Relaxed structures from a DFT study of interstitial Cl in GeO2 (P42/mnm)

They can include metastable forms and reference structures, such as a clean host or a free molecule. Learned potentials proposed many of the starting structures, and made any amorphous part.

A periodic cell (ClGe32O64, net moment 1 μB), relaxed in HSE06:
97
Lattice="0 8.8233 -5.7402 8.8233 0 -5.7402 -8.8233 0 -5.7402" pbc="T T T"
O 0.662 7.855 -15.768
Ge -0.013 4.444 -14.347
O 1.344 5.756 -14.33
O -1.41 7.505 -14.327
O 0.852 3.618 -12.927
O -0.865 5.304 -12.909
Ge -2.226 6.631 -12.91
Ge 2.224 6.65 -12.922
O -3.565 8.037 -12.899
O 0.848 7.977 -12.919
O 5.237 7.988 -12.934
O -5.506 6.792 -11.565
O 1.206 1.563 -11.482
O -1.339 3.08 -11.481
O 3.055 3.132 -11.492
Ge 0.004 4.448 -11.484
Ge 4.413 4.451 -11.486
O -3.072 5.764 -11.482
O 1.365 5.796 -11.489
O 5.747 5.782 -11.484
O -1.38 7.513 -11.482
O 3.065 7.504 -11.488
O 7.394 7.494 -11.492
Ge 8.727 8.805 -11.476
Cl -6.21 8.579 -11.174
Ge -2.2 2.218 -10.06
O -3.538 3.544 -10.053
O -0.867 5.304 -10.06
Ge -2.218 6.637 -10.053
Ge 2.225 6.645 -10.058
O -3.559 8.04 -10.061
O 0.855 7.978 -10.05
O -0.874 0.875 -10.043
Ge 2.22 2.3 -10.033
O 0.849 3.623 -10.041
O 5.299 3.586 -10.049
O -5.287 5.136 -9.998
O 3.567 5.291 -10.05
Ge -6.61 6.452 -10.033
Ge 6.589 6.635 -10.031
O 5.239 7.988 -10.037
O -5.781 7.48 -8.656
Ge -0.014 0 -8.616
Ge -4.425 0.051 -8.613
Ge 4.421 0.083 -8.613
O 1.376 1.337 -8.647
O -3.006 1.372 -8.62
O -5.795 3.101 -8.621
O -1.335 3.1 -8.638
O 2.992 3.145 -8.59
O 7.503 3.099 -8.588
Ge -4.395 4.383 -8.601
Ge -0.019 4.443 -8.622
Ge 4.427 4.387 -8.626
O -3.085 5.786 -8.634
O 1.332 5.766 -8.647
O 5.733 5.785 -8.595
O -1.377 7.497 -8.624
O 3.042 7.487 -8.581
O -5.12 1.083 -7.257
O -0.823 0.893 -7.186
O 3.558 0.889 -7.172
Ge 2.184 2.228 -7.185
Ge 6.645 2.22 -7.16
Ge -6.623 2.273 -7.187
Ge -2.14 2.267 -7.216
O 5.292 3.536 -7.182
O -3.532 3.577 -7.175
O 0.822 3.568 -7.185
O 3.527 5.124 -7.24
O -5.252 5.291 -7.186
O -0.886 5.289 -7.193
Ge 2.173 6.498 -7.218
Ge -2.24 6.634 -7.195
O 0.795 7.915 -7.175
Ge 4.416 4.382 -5.756
Ge 0.01 0.018 -5.743
Ge 4.413 0.028 -5.745
Ge -4.177 0.224 -5.749
O 5.778 1.349 -5.744
O -2.912 1.44 -5.749
O 1.348 1.365 -5.745
O -1.329 3.107 -5.74
O 3.05 3.055 -5.743
Ge -0.039 4.425 -5.742
O 1.259 5.73 -5.743
O -0.821 0.886 -4.303
O 3.555 0.881 -4.314
Ge 2.191 2.226 -4.304
Ge -2.14 2.264 -4.267
O 0.837 3.575 -4.301
O -0.889 5.288 -4.291
O -4.977 1.264 -4.162
Ge 0.007 0 -2.867
O 1.361 1.353 -2.856
O -2.947 1.351 -2.845
O -0.847 0.86 -1.436

A periodic cell (ClGe32O64, charge -1), relaxed in HSE06:
97
Lattice="0 8.8233 -5.7402 8.8233 0 -5.7402 -8.8233 0 -5.7402" pbc="T T T"
O 0.609 7.82 -15.765
Ge -0.007 4.47 -14.366
Ge -0.032 8.807 -14.36
O -1.427 7.501 -14.328
O 0.882 3.686 -12.96
O -0.869 5.317 -12.918
Ge -2.242 6.633 -12.912
Ge 2.229 6.646 -12.943
O -3.564 8.022 -12.888
O 0.847 7.97 -12.924
O 5.257 7.983 -12.92
O 0.977 1.685 -11.619
O -5.585 6.973 -11.562
O -1.345 3.101 -11.478
Ge 0.01 4.448 -11.496
O -3.073 5.756 -11.486
O 1.362 5.799 -11.495
O 5.742 5.773 -11.491
O -1.368 7.494 -11.483
O 3.073 7.491 -11.494
O 7.41 7.485 -11.502
Ge -2.207 2.212 -10.053
Ge 2.216 2.238 -10.053
O -3.543 3.544 -10.054
O 5.318 3.595 -10.053
O -0.862 5.294 -10.06
O 3.556 5.26 -10.065
Ge -6.578 6.509 -10.08
Ge -2.217 6.626 -10.056
Ge 2.226 6.634 -10.062
O -3.547 7.996 -10.056
O 0.861 7.97 -10.053
O -0.885 0.872 -10.039
O 0.863 3.622 -10.046
O -5.275 5.161 -10.019
Ge 6.594 6.63 -10.043
O 5.249 7.986 -10.043
Ge -4.425 0.026 -8.606
Ge 4.491 0.093 -8.593
O -3.033 1.369 -8.614
O 1.347 1.35 -8.619
O -5.784 3.068 -8.618
O -1.34 3.089 -8.632
O 2.979 3.138 -8.604
O 7.523 3.111 -8.6
Ge -4.407 4.378 -8.607
Ge -0.002 4.436 -8.623
Ge 4.42 4.377 -8.629
O -7.462 5.776 -8.628
O -3.081 5.77 -8.626
O 1.342 5.775 -8.63
O 5.728 5.778 -8.608
O -5.75 7.471 -8.638
O -1.358 7.471 -8.626
O 3.065 7.462 -8.614
Ge 0.003 8.812 -8.612
O -0.832 0.874 -7.188
O 3.573 0.888 -7.158
O -5.204 0.96 -7.244
Ge -6.687 2.245 -7.197
Ge -2.151 2.242 -7.207
Ge 2.191 2.221 -7.191
Ge 6.68 2.234 -7.153
O 5.291 3.527 -7.188
O -3.542 3.559 -7.176
O 0.824 3.556 -7.188
O 3.542 5.145 -7.239
O -5.264 5.26 -7.184
O -0.883 5.273 -7.197
Ge 2.204 6.536 -7.193
Ge -2.226 6.622 -7.192
O 0.854 7.962 -7.172
Ge 8.762 0.013 -5.756
O -2.933 1.399 -5.769
O 1.351 1.358 -5.752
O -5.771 3.059 -5.758
Ge 4.413 4.396 -5.765
O 1.272 5.712 -5.755
Ge 0.009 0.004 -5.748
Ge 4.414 0.029 -5.738
Ge -4.26 0.183 -5.713
O 5.783 1.358 -5.737
O -1.333 3.089 -5.741
O 3.052 3.057 -5.748
Ge -4.411 4.423 -5.749
Ge -0.024 4.416 -5.749
Cl -6.319 0.122 -5.101
O -0.823 0.868 -4.319
O 3.553 0.872 -4.312
Ge -2.159 2.237 -4.269
Ge 2.192 2.222 -4.315
O 0.844 3.573 -4.312
O -0.889 5.288 -4.307
O -4.718 1.347 -4.055
O 1.332 1.36 -2.893
O -2.837 1.317 -2.799
O -0.885 0.81 -1.453

A periodic cell (ClGe32O64, net moment 1 μB), relaxed in HSE06:
97
Lattice="0 8.8233 -5.7402 8.8233 0 -5.7402 -8.8233 0 -5.7402" pbc="T T T"
O 0.623 7.652 -15.684
Ge 0.003 4.476 -14.379
O 3.069 7.516 -14.37
O -1.429 7.504 -14.332
Ge 0.011 8.774 -14.349
O 0.943 3.798 -12.998
O -0.87 5.318 -12.93
Ge -2.209 6.634 -12.902
Ge 2.237 6.626 -12.922
O -3.555 7.98 -12.908
O 0.866 7.957 -12.908
O 5.28 7.951 -12.912
O 0.826 1.912 -12.008
O -1.344 3.094 -11.494
O 3.073 3.082 -11.474
Ge -4.392 4.42 -11.478
Ge 0.02 4.45 -11.521
O -3.043 5.764 -11.479
O 1.373 5.792 -11.471
O -5.669 7.383 -11.471
O 7.394 7.417 -11.488
O -1.338 7.483 -11.482
O 3.082 7.48 -11.48
Ge 8.623 8.717 -11.52
Ge 0.009 8.819 -11.485
O -0.832 0.841 -10.06
Ge -2.19 2.224 -10.052
O -3.535 3.558 -10.051
O -0.832 5.264 -10.06
Ge -2.174 6.611 -10.054
O 0.865 7.968 -10.051
O 0.879 3.595 -10.04
O 5.292 3.562 -10.039
O -5.243 5.255 -10.043
O 3.567 5.26 -10.038
Ge -6.618 6.589 -10.036
Ge 2.223 6.632 -10.043
Ge 6.589 6.601 -10.024
O -3.493 7.941 -10.033
O 5.26 7.963 -10.04
Ge 2.266 2.402 -9.948
O -5.729 3.08 -8.652
Ge -4.404 0.025 -8.605
O -3.027 1.355 -8.617
O 1.386 1.386 -8.553
O -1.323 3.066 -8.624
Ge -4.384 4.417 -8.616
Ge 0.012 4.436 -8.607
Ge 4.455 4.434 -8.599
O -7.4 5.745 -8.606
O -3.046 5.738 -8.624
O 1.373 5.767 -8.611
O 5.758 5.764 -8.6
O -1.329 7.426 -8.62
O 3.067 7.489 -8.601
O 3.107 3.111 -8.544
Ge -6.583 2.305 -7.257
O -5.227 0.899 -7.174
O -0.823 0.853 -7.189
O 3.604 0.865 -7.162
Ge -2.164 2.21 -7.187
Ge 6.639 2.221 -7.176
O -3.545 3.546 -7.179
O 0.869 3.569 -7.181
O 5.291 3.566 -7.166
O -5.235 5.273 -7.177
O -0.855 5.265 -7.178
O 3.585 5.268 -7.174
Ge -2.226 6.581 -7.201
Ge 2.236 6.606 -7.173
O 0.822 7.942 -7.186
Ge 2.219 2.186 -7.144
O -2.98 1.353 -5.756
Ge 0.02 4.413 -5.752
O 1.374 5.746 -5.76
Ge -4.311 0.027 -5.716
Ge 4.428 0.007 -5.732
O 1.361 1.344 -5.739
O 5.792 1.354 -5.73
O -1.325 3.071 -5.745
O 3.071 3.062 -5.74
Ge -4.384 4.418 -5.739
O -3.066 5.744 -5.739
Cl -6.977 0.556 -5.222
O -0.838 0.852 -4.311
O 3.58 0.868 -4.308
Ge -2.171 2.219 -4.296
Ge 2.201 2.208 -4.33
O 0.868 3.583 -4.322
O -0.866 5.275 -4.316
O -4.971 0.978 -4.242
Ge -4.342 0.002 -2.856
Ge 0.015 0.002 -2.884
O -3.004 1.375 -2.852
O 1.372 1.362 -2.935
O -1.3 3.069 -2.86
O -1.003 0.719 -1.482

A periodic cell (ClGe32O64, charge +3), relaxed in DD-RSH-CAM:
97
Lattice="0 8.8233 -5.7402 8.8233 0 -5.7402 -8.8233 0 -5.7402" pbc="T T T"
O 0.863 8.012 -15.78
O -1.348 7.424 -14.36
O 1.312 5.781 -14.311
Ge 4.429 8.814 -14.27
Ge -2.203 6.452 -13.009
O -3.48 7.918 -13.003
O 0.827 3.613 -12.921
O -0.856 5.266 -12.91
Ge 2.202 6.617 -12.887
O 0.828 7.999 -12.901
O 5.269 7.98 -12.892
O 1.191 1.455 -11.48
O -1.377 3.07 -11.482
Ge -0.024 4.409 -11.485
Ge 4.395 4.412 -11.48
O -3.058 5.766 -11.481
O 1.317 5.783 -11.481
O 5.756 5.773 -11.479
O 3.049 7.475 -11.481
O 7.472 7.475 -11.479
O -5.764 7.584 -11.469
O -1.494 7.569 -11.481
Ge -2.974 8.596 -11.482
Ge -2.242 2.213 -10.054
O 5.248 3.561 -10.054
O 3.523 5.234 -10.063
O -0.856 5.267 -10.055
Ge 2.201 6.619 -10.074
Ge 6.615 6.623 -10.071
O 0.826 7.999 -10.062
O 5.263 7.985 -10.06
O -0.906 0.842 -10.027
Ge 2.057 2.293 -10.014
O -3.589 3.586 -10.039
O 0.82 3.622 -10.042
O -5.285 5.311 -10.05
Ge -2.201 6.452 -9.952
Ge -6.693 6.597 -9.962
O -3.474 7.917 -9.956
O 5.744 5.727 -8.664
Ge -0.041 0.006 -8.603
O -3.07 1.389 -8.589
O 1.256 1.425 -8.576
O 5.751 1.385 -8.634
O -5.8 3.077 -8.608
O -1.345 3.101 -8.638
O 3.026 3.071 -8.621
O 7.478 3.098 -8.584
Ge -4.457 4.409 -8.604
Ge -0.003 4.437 -8.587
Ge 4.367 4.409 -8.619
O -3.078 5.727 -8.557
O 1.31 5.782 -8.65
O -5.759 7.43 -8.581
O -1.346 7.424 -8.601
O 3.06 7.432 -8.638
O -5.44 0.779 -7.421
Ge 2.13 6.601 -7.259
O 3.541 0.861 -7.156
Ge 2.21 2.24 -7.182
Ge 6.582 2.212 -7.168
Ge -6.746 2.273 -7.214
Ge -2.161 2.341 -7.218
O -3.577 3.562 -7.167
O 0.868 3.616 -7.169
O 5.233 3.585 -7.185
O -5.299 5.234 -7.158
O -0.842 5.288 -7.167
O 3.537 5.311 -7.173
O 0.863 8.014 -7.179
O -0.913 0.854 -7.142
Ge -2.205 6.62 -7.148
Ge 4.391 0.022 -5.738
Ge 8.762 0.023 -5.74
Ge 0.12 0.105 -5.742
Cl -5.387 0.318 -5.712
O 1.358 1.421 -5.744
O 5.738 1.375 -5.741
O -2.994 1.477 -5.74
O -5.784 2.961 -5.738
O -1.328 3.124 -5.742
O 3.05 3.082 -5.744
Ge 0.013 4.447 -5.74
Ge 4.373 4.418 -5.741
O 1.388 5.847 -5.741
O -0.914 0.853 -4.342
O 3.538 0.865 -4.333
Ge 2.209 2.241 -4.304
Ge -2.16 2.341 -4.266
O 0.868 3.614 -4.316
O -0.842 5.287 -4.313
O -5.443 0.758 -4.066
Ge -0.039 0.008 -2.88
Ge 4.414 0.006 -2.943
O 1.253 1.425 -2.912
Ge 0.001 4.432 -2.894
O -0.906 0.841 -1.455

A periodic cell (ClGe32O64, charge +2, net moment 1 μB), relaxed in DD-RSH-CAM:
97
Lattice="0 8.8233 -5.7402 8.8233 0 -5.7402 -8.8233 0 -5.7402" pbc="T T T"
O 0.87 8.015 -15.791
O -1.343 7.43 -14.363
O 1.32 5.79 -14.338
O 3.057 7.442 -14.33
Ge 4.397 8.822 -14.268
Ge -2.2 6.469 -13.009
O -3.498 7.91 -13.043
O 0.818 3.627 -12.928
O -0.851 5.282 -12.902
Ge 2.202 6.622 -12.904
O 0.816 7.989 -12.896
O 5.261 7.982 -12.894
O 1.205 1.483 -11.481
O -1.365 3.071 -11.481
O 2.999 3.062 -11.481
Ge -0.019 4.415 -11.481
Ge 4.388 4.42 -11.481
O -3.064 5.774 -11.481
O 1.327 5.78 -11.481
O 5.752 5.772 -11.481
O -5.75 7.261 -11.481
O 3.044 7.474 -11.481
O 7.469 7.474 -11.481
O -1.561 7.606 -11.481
Ge -3.145 8.573 -11.481
Ge -2.232 2.207 -10.055
O 5.244 3.549 -10.056
O 3.536 5.249 -10.054
O -0.852 5.282 -10.06
Ge 2.202 6.622 -10.058
Ge 6.616 6.622 -10.069
O 0.816 7.989 -10.065
O 5.261 7.982 -10.067
O -0.892 0.844 -10.035
Ge 2.078 2.301 -10.006
O -3.574 3.57 -10.043
O 0.818 3.627 -10.033
O -5.286 5.25 -10.034
Ge -2.2 6.469 -9.953
Ge -6.66 6.592 -10.024
O -3.498 7.91 -9.919
O 3.421 0.858 -9.777
O 5.747 5.725 -8.66
Ge 4.397 8.822 -8.693
Ge -0.023 0.006 -8.611
O -3.056 1.379 -8.596
O 1.266 1.421 -8.579
O -5.81 3.091 -8.614
O -1.345 3.105 -8.644
O 3.014 3.09 -8.607
O 7.478 3.105 -8.577
Ge -4.448 4.398 -8.605
Ge 0.001 4.448 -8.582
Ge 4.375 4.398 -8.616
O -3.076 5.725 -8.561
O 1.32 5.79 -8.624
O -1.343 7.43 -8.598
O 3.057 7.442 -8.631
O -5.402 0.859 -7.444
O -0.88 0.87 -7.167
Ge 2.195 2.242 -7.178
Ge 6.592 2.207 -7.167
Ge -6.745 2.301 -7.216
Ge -2.145 2.326 -7.221
O -3.579 3.549 -7.165
O 0.846 3.591 -7.175
O 5.249 3.57 -7.178
O -5.288 5.249 -7.168
O 3.538 5.25 -7.188
O -0.869 5.276 -7.178
Ge -2.207 6.622 -7.152
Ge 2.163 6.592 -7.198
O 0.87 8.015 -7.17
O 3.536 0.867 -7.144
Ge 4.391 0.019 -5.74
Ge 8.789 0.021 -5.741
Ge 0.082 0.106 -5.741
Cl -5.336 0.52 -5.739
O 1.35 1.408 -5.741
O 5.748 1.367 -5.741
O -2.912 1.453 -5.741
O -1.328 3.129 -5.741
O 3.043 3.072 -5.741
Ge 0.004 4.445 -5.741
Ge 4.377 4.407 -5.741
O 1.299 5.765 -5.741
O -0.88 0.87 -4.314
O 3.536 0.867 -4.338
Ge 2.195 2.242 -4.304
Ge -2.145 2.326 -4.26
O 0.845 3.591 -4.306
O -0.869 5.276 -4.303
Ge -0.023 0.006 -2.871
O -3.057 1.379 -2.885
O 1.266 1.42 -2.903
Ge 0.001 4.448 -2.899
O -0.892 0.844 -1.446

A periodic cell (ClGe32O64, charge +1), relaxed in DD-RSH-CAM:
97
Lattice="0 8.8233 -5.7402 8.8233 0 -5.7402 -8.8233 0 -5.7402" pbc="T T T"
O 0.729 7.882 -15.805
O -1.359 7.477 -14.36
O -0.853 5.282 -12.956
O -3.516 7.957 -12.955
O 0.852 3.606 -12.946
Ge -2.167 6.626 -12.926
Ge 2.215 6.629 -12.929
O 5.283 7.933 -12.888
O 0.871 7.991 -12.936
O -1.336 3.066 -11.5
O 2.985 3.192 -11.507
Ge -4.392 4.423 -11.488
Ge -0.041 4.468 -11.535
O -3.022 5.756 -11.505
O 1.348 5.775 -11.493
O 5.759 5.757 -11.471
O -5.688 7.428 -11.48
O 7.401 7.43 -11.494
O -1.318 7.458 -11.502
O 3.062 7.466 -11.481
Ge -4.213 8.749 -11.498
Ge 8.639 8.732 -11.531
Ge 0.001 8.818 -11.493
O -0.86 0.853 -10.061
Ge -2.205 2.22 -10.058
O -3.549 3.563 -10.058
O 5.255 3.554 -10.054
O -5.246 5.255 -10.054
O -0.859 5.27 -10.058
Ge -6.61 6.587 -10.056
Ge -2.164 6.586 -10.057
O 0.856 7.968 -10.053
O 0.773 3.65 -10.045
O 3.549 5.248 -10.034
Ge 2.202 6.634 -10.048
Ge 6.61 6.616 -10.034
O -3.446 7.884 -10.04
O 5.257 7.976 -10.043
Ge 2.208 2.714 -9.899
Ge -4.414 0.031 -8.623
Ge 0.01 0.023 -8.622
O -3.037 1.368 -8.623
O -5.758 3.082 -8.642
O -1.348 3.082 -8.617
Ge -4.394 4.419 -8.62
Ge -0.053 4.471 -8.566
Ge 4.491 4.467 -8.599
O -3.041 5.729 -8.616
O -7.455 5.766 -8.62
O 1.353 5.765 -8.612
O 5.787 5.772 -8.617
O -1.33 7.419 -8.609
O -5.759 7.479 -8.636
O 3.058 7.477 -8.611
Ge -4.311 8.742 -8.562
Ge -0.005 8.802 -8.624
O 1.324 1.483 -8.53
O 3.136 3.124 -8.512
Ge -6.623 2.269 -7.265
O -0.85 0.849 -7.186
O 3.588 0.831 -7.171
O -5.208 0.878 -7.194
Ge -2.183 2.215 -7.189
Ge 6.618 2.208 -7.187
O -3.57 3.55 -7.174
O 0.854 3.601 -7.171
O 5.292 3.573 -7.176
O -5.241 5.293 -7.196
O 3.595 5.282 -7.178
Ge -2.228 6.576 -7.197
Ge 2.225 6.618 -7.177
O 0.828 7.946 -7.174
Ge 2.201 2.166 -7.121
O -0.872 5.276 -7.148
O -7.812 1.392 -6.026
O -2.994 1.337 -5.759
Ge -4.389 4.449 -5.756
O 1.373 5.765 -5.75
Ge 4.407 0.011 -5.727
O 1.35 1.347 -5.719
O 5.774 1.357 -5.743
O -1.346 3.064 -5.744
O 3.062 3.052 -5.745
Ge 0.012 4.407 -5.737
Cl -6.548 0.843 -5.049
O -4.936 0.776 -4.251
O -0.846 0.838 -4.313
O 3.562 0.864 -4.312
Ge -2.184 2.207 -4.305
Ge 2.206 2.207 -4.321
O 0.863 3.57 -4.316
O -0.849 5.271 -4.319
O -3.026 1.352 -2.866
O 1.355 1.368 -2.904
O -1.34 3.064 -2.88
Ge 0.005 4.423 -2.903
O -0.962 0.773 -1.493

A periodic cell (ClGe32O64, net moment 1 μB), relaxed in DD-RSH-CAM:
97
Lattice="0 8.8233 -5.7402 8.8233 0 -5.7402 -8.8233 0 -5.7402" pbc="T T T"
O 0.637 7.884 -15.761
Ge -0.013 4.447 -14.348
O 1.351 5.758 -14.338
O -1.421 7.503 -14.325
O 0.848 3.626 -12.928
O -0.861 5.305 -12.913
Ge -2.229 6.637 -12.909
Ge 2.219 6.651 -12.923
O 0.842 7.985 -12.921
O 5.241 7.998 -12.932
O -3.564 8.052 -12.892
O -5.488 6.754 -11.612
O 1.235 1.559 -11.486
O -1.344 3.083 -11.482
O 3.058 3.132 -11.488
Ge -0.003 4.452 -11.488
Ge 4.413 4.453 -11.485
O -3.066 5.765 -11.483
O 1.363 5.801 -11.491
O 5.749 5.786 -11.484
O -1.378 7.506 -11.482
O 3.062 7.501 -11.489
O 7.389 7.492 -11.491
Ge 8.716 8.806 -11.473
Cl -6.214 8.511 -11.149
Ge -2.205 2.221 -10.059
O -3.539 3.55 -10.051
O 5.297 3.588 -10.051
O -0.866 5.301 -10.058
O 3.568 5.286 -10.052
Ge -2.215 6.638 -10.053
Ge 2.224 6.647 -10.063
O -3.555 8.048 -10.059
O -0.884 0.887 -10.046
Ge 2.211 2.308 -10.038
O 0.842 3.627 -10.043
O -5.273 5.136 -10.002
Ge -6.586 6.44 -10.034
Ge 6.585 6.636 -10.029
O 0.853 7.983 -10.049
O 5.238 7.994 -10.034
O 1.334 5.763 -8.653
Ge -0.025 0.008 -8.617
Ge -4.42 0.052 -8.604
Ge 4.433 0.087 -8.612
O -3.014 1.386 -8.615
O 1.371 1.354 -8.646
O -5.79 3.093 -8.617
O -1.339 3.101 -8.634
O 3.002 3.127 -8.597
O 7.504 3.1 -8.592
Ge -4.394 4.384 -8.597
Ge -0.022 4.441 -8.62
Ge 4.429 4.385 -8.631
O -3.081 5.787 -8.631
O 5.734 5.786 -8.594
O -5.776 7.461 -8.646
O -1.383 7.496 -8.624
O 3.039 7.472 -8.586
O -0.826 0.891 -7.184
O 3.561 0.882 -7.173
O -5.139 1.059 -7.241
Ge 2.188 2.227 -7.188
Ge 6.646 2.223 -7.16
Ge -6.628 2.276 -7.181
Ge -2.142 2.27 -7.214
O 5.297 3.538 -7.184
O -3.534 3.582 -7.173
O 0.826 3.577 -7.186
O 3.527 5.099 -7.246
O -5.251 5.284 -7.184
O -0.878 5.291 -7.192
Ge 2.172 6.485 -7.231
Ge -2.24 6.637 -7.195
O 0.787 7.925 -7.178
Ge 4.423 4.37 -5.761
Ge 0.012 0.018 -5.743
Ge 4.41 0.03 -5.741
Ge -4.187 0.244 -5.737
O -2.914 1.449 -5.747
O 1.351 1.369 -5.746
O 5.774 1.36 -5.743
O 3.052 3.047 -5.742
O -1.328 3.108 -5.742
Ge -0.033 4.428 -5.741
O 1.268 5.736 -5.74
O -0.819 0.883 -4.303
O 3.555 0.875 -4.307
Ge 2.192 2.223 -4.303
Ge -2.135 2.269 -4.268
O 0.838 3.581 -4.303
O -0.884 5.289 -4.292
O -4.987 1.239 -4.17
Ge 0.008 0.002 -2.864
O 1.359 1.364 -2.857
O -2.948 1.367 -2.846
O -0.848 0.863 -1.431

A periodic cell (ClGe32O64, charge -1), relaxed in DD-RSH-CAM:
97
Lattice="0 8.8233 -5.7402 8.8233 0 -5.7402 -8.8233 0 -5.7402" pbc="T T T"
O 0.611 7.847 -15.767
Ge -0.009 4.468 -14.367
Ge -0.037 8.809 -14.362
O -1.428 7.495 -14.329
O 0.872 3.686 -12.96
O -0.867 5.314 -12.918
Ge -2.241 6.633 -12.912
Ge 2.229 6.646 -12.945
O -3.566 8.025 -12.886
O 0.843 7.975 -12.926
O 5.261 7.989 -12.918
O 0.992 1.678 -11.624
O -5.615 6.959 -11.562
O -1.345 3.098 -11.477
Ge 0.008 4.45 -11.497
O -3.071 5.761 -11.486
O 1.365 5.802 -11.496
O 5.745 5.776 -11.491
O -1.369 7.489 -11.484
O 3.07 7.487 -11.494
O 7.407 7.481 -11.5
Ge -2.208 2.213 -10.053
Ge 2.213 2.242 -10.052
O -3.545 3.548 -10.053
O 5.311 3.594 -10.053
O -0.859 5.291 -10.059
O 3.56 5.257 -10.065
Ge -6.578 6.496 -10.08
Ge -2.215 6.626 -10.056
Ge 2.226 6.634 -10.063
O -3.54 8.001 -10.056
O 0.857 7.974 -10.054
O -0.887 0.874 -10.042
O 0.856 3.623 -10.048
O -5.268 5.157 -10.02
Ge 6.593 6.629 -10.042
O 5.246 7.99 -10.041
Ge -4.427 0.027 -8.604
Ge 4.503 0.096 -8.588
O -3.029 1.374 -8.614
O 1.349 1.359 -8.62
O -5.789 3.068 -8.619
O -1.343 3.087 -8.632
O 2.984 3.13 -8.605
O 7.521 3.112 -8.6
Ge -4.407 4.38 -8.606
Ge -0.004 4.433 -8.623
Ge 4.42 4.378 -8.629
O -7.463 5.776 -8.629
O -3.076 5.773 -8.625
O 1.345 5.772 -8.633
O 5.732 5.78 -8.608
O -5.753 7.458 -8.637
O -1.362 7.468 -8.625
O 3.058 7.456 -8.614
Ge 0.003 8.813 -8.611
O -0.833 0.87 -7.188
O 3.578 0.882 -7.155
O -5.196 0.961 -7.249
Ge -6.689 2.248 -7.2
Ge -2.152 2.244 -7.208
Ge 2.193 2.219 -7.193
Ge 6.68 2.237 -7.151
O 5.292 3.534 -7.186
O -3.546 3.563 -7.175
O 0.822 3.56 -7.189
O 3.549 5.141 -7.239
O -5.261 5.254 -7.182
O -0.881 5.269 -7.198
Ge 2.198 6.526 -7.195
Ge -2.224 6.621 -7.192
O 0.842 7.963 -7.173
Ge 8.757 0.015 -5.759
O -2.931 1.411 -5.766
O 1.354 1.361 -5.754
O -5.775 3.056 -5.755
Ge 4.415 4.394 -5.765
O 1.265 5.705 -5.753
Ge 0.009 0.004 -5.749
Ge 4.413 0.03 -5.737
Ge -4.245 0.193 -5.71
O 5.785 1.364 -5.736
O -1.336 3.087 -5.742
O 3.049 3.053 -5.748
Ge -4.411 4.423 -5.748
Ge -0.025 4.413 -5.749
Cl -6.301 0.123 -5.105
O -0.822 0.864 -4.319
O 3.555 0.868 -4.312
Ge -2.156 2.242 -4.266
Ge 2.19 2.221 -4.315
O 0.839 3.574 -4.312
O -0.887 5.285 -4.307
O -4.711 1.331 -4.045
O 1.335 1.364 -2.896
O -2.833 1.333 -2.795
O -0.881 0.814 -1.454

A periodic cell (ClGe32O64, net moment 1 μB), relaxed in DD-RSH-CAM:
97
Lattice="0 8.8233 -5.7402 8.8233 0 -5.7402 -8.8233 0 -5.7402" pbc="T T T"
O 0.625 7.676 -15.693
Ge -0.001 4.481 -14.38
O -1.428 7.489 -14.333
Ge -0.005 8.772 -14.345
O 0.934 3.828 -13.006
O -0.88 5.319 -12.929
Ge -2.211 6.632 -12.901
Ge 2.236 6.624 -12.924
O -3.553 7.985 -12.907
O 0.862 7.965 -12.911
O 5.277 7.954 -12.911
O 0.854 2.002 -12.018
O -1.344 3.089 -11.492
O 3.085 3.083 -11.467
Ge -4.39 4.418 -11.479
Ge 0.018 4.457 -11.527
O -3.043 5.769 -11.477
O 1.375 5.802 -11.471
O -5.679 7.382 -11.474
O 7.381 7.401 -11.487
O -1.34 7.479 -11.481
O 3.08 7.477 -11.482
Ge 8.618 8.677 -11.503
Ge 0.009 8.817 -11.482
O -0.842 0.824 -10.057
Ge -2.191 2.222 -10.053
O -3.537 3.56 -10.05
O -0.831 5.265 -10.06
Ge -2.171 6.613 -10.051
O 0.877 3.614 -10.036
O 5.292 3.564 -10.035
O -5.241 5.248 -10.045
O 3.573 5.258 -10.036
Ge -6.616 6.589 -10.04
Ge 2.224 6.632 -10.044
Ge 6.577 6.591 -10.02
O -3.491 7.938 -10.034
O 0.865 7.97 -10.049
O 5.258 7.967 -10.042
Ge 2.245 2.412 -9.948
O -5.73 3.082 -8.657
Ge -4.4 0.022 -8.607
O -3.025 1.359 -8.618
O 1.385 1.398 -8.555
O -1.325 3.061 -8.624
Ge -4.383 4.42 -8.617
Ge 0.008 4.439 -8.604
Ge 4.453 4.427 -8.598
O -3.045 5.738 -8.624
O -7.409 5.767 -8.614
O 1.377 5.769 -8.611
O 5.752 5.766 -8.598
O -1.337 7.427 -8.614
O -5.754 7.506 -8.631
O 3.067 7.483 -8.6
O 3.101 3.104 -8.55
Ge -6.546 2.304 -7.261
O -0.826 0.847 -7.186
O -5.213 0.9 -7.18
O 3.602 0.86 -7.165
Ge -2.167 2.21 -7.185
Ge 6.646 2.217 -7.173
O -3.547 3.55 -7.18
O 0.864 3.574 -7.181
O 5.288 3.566 -7.167
O -5.236 5.268 -7.179
O -0.857 5.259 -7.176
O 3.585 5.258 -7.175
Ge -2.233 6.576 -7.205
Ge 2.237 6.596 -7.173
O 0.814 7.921 -7.189
Ge 2.22 2.186 -7.144
O -2.977 1.355 -5.754
Ge 0.02 4.408 -5.752
O 1.372 5.747 -5.758
Ge -4.304 0.022 -5.713
Ge 4.425 0.008 -5.735
O 1.361 1.346 -5.739
O 5.797 1.354 -5.732
O -1.328 3.065 -5.743
O 3.067 3.055 -5.74
Ge -4.385 4.415 -5.737
O -3.07 5.743 -5.739
Cl -6.993 0.574 -5.251
O -0.831 0.848 -4.305
O 3.584 0.863 -4.309
Ge -2.17 2.215 -4.291
Ge 2.198 2.206 -4.333
O 0.863 3.585 -4.322
O -0.866 5.272 -4.317
O -4.967 0.956 -4.244
Ge -4.34 0.001 -2.859
Ge 0.024 -0.001 -2.877
O 1.385 1.361 -2.929
O -1.305 3.066 -2.859
O -2.989 1.367 -2.844
O -0.958 0.73 -1.457
